Relaxed structures: InAlP2

In InAlP2, every P atom was replaced by As or Sb. Each began in the structure of InAlP2, and the atoms and the lattice relaxed within its symmetry.

InAlAs2 (F-43m), held on the lattice of InAlP2, relaxed in PBEsol (Quantum ESPRESSO):
{"group": "F-43m", "cell": {"a": 11.336}, "sites": [["Al", "16e", 0.1241, 0.1241, 0.3759], ["As", "4a", 0, 0, 0], ["As", "4b", 0, 0, 0.5], ["As", "24g", 0.0117, 0.25, 0.25], ["In", "16e", 0.1267, 0.1267, 0.8733]]}
